Relaxed structures: HfS3

In HfS3, one Hf atom in 8 was replaced by Mo, Gd or Er. All runs used one cell of 32 atoms, in which the atoms and the lattice relaxed.

Mo substituting for Hf in HfS3 (P21/m), 1 in 8, relaxed in r2SCAN+rVV10:
32
Lattice="-5.0707 7.0957 -0.0068 -5.0707 -7.0957 -0.0068 3.8905 0 8.964" pbc="T T T"
S -3.388 -2.788 1.544
S -5.433 0.829 1.523
S -3.362 0.831 1.508
S -8.459 1.014 1.537
S -5.433 4.493 1.523
S -3.362 4.491 1.508
S -5.41 -2.788 1.561
S -0.339 1.014 1.568
Hf -4.392 2.661 3.035
Hf -4.391 -0.983 3.112
Hf 0.679 -0.791 3.119
Mo -4.393 -4.435 3.152
S -1.924 -4.435 3.971
S -6.93 -0.888 3.992
S -1.859 -0.886 3.999
S -1.794 2.661 3.978
S -4.393 0.908 4.912
S -4.393 4.414 4.912
S -4.395 -2.694 4.971
S 0.676 0.92 4.978
Hf -1.86 -2.666 5.858
Hf -6.931 0.892 5.851
Hf -1.862 0.89 5.864
Hf -1.862 4.431 5.864
S -2.879 -4.435 7.436
S -0.794 -4.435 7.393
S -5.879 -0.883 7.402
S -2.89 -0.891 7.436
S -0.808 -0.89 7.409
S 2.18 -0.883 7.443
S -2.91 2.661 7.424
S -0.825 2.661 7.423

Mo substituting for Hf in HfS3 (P21/m), 1 in 8, relaxed in rVV10:
32
Lattice="-5.1209 7.1843 -0.0316 -5.1209 -7.1843 -0.0316 3.9728 0 9.0387" pbc="T T T"
S -5.436 -2.82 1.526
S -3.384 -2.82 1.508
S -5.461 0.84 1.494
S -3.358 0.844 1.474
S -8.505 1.024 1.477
S -5.461 4.548 1.494
S -3.358 4.545 1.474
S -0.315 1.024 1.558
Hf -4.405 2.694 3.021
Mo -4.408 -4.49 3.142
Hf -4.405 -0.994 3.097
Hf 0.716 -0.802 3.129
S -1.918 -4.49 3.989
S -6.975 -0.9 3.984
S -1.854 -0.897 4.016
S -1.791 2.694 3.995
S -4.416 0.918 4.921
S -4.416 4.47 4.921
S -4.419 -2.726 4.98
S 0.702 0.93 5.011
Hf -1.862 -2.699 5.9
Hf -6.983 0.903 5.868
Hf -1.869 0.902 5.906
Hf -1.869 4.487 5.906
S -0.782 -4.49 7.448
S -5.918 -0.896 7.433
S -2.903 -4.49 7.491
S -2.913 -0.902 7.497
S -0.797 -0.9 7.464
S 2.208 -0.894 7.529
S -2.936 2.694 7.482
S -0.814 2.694 7.476
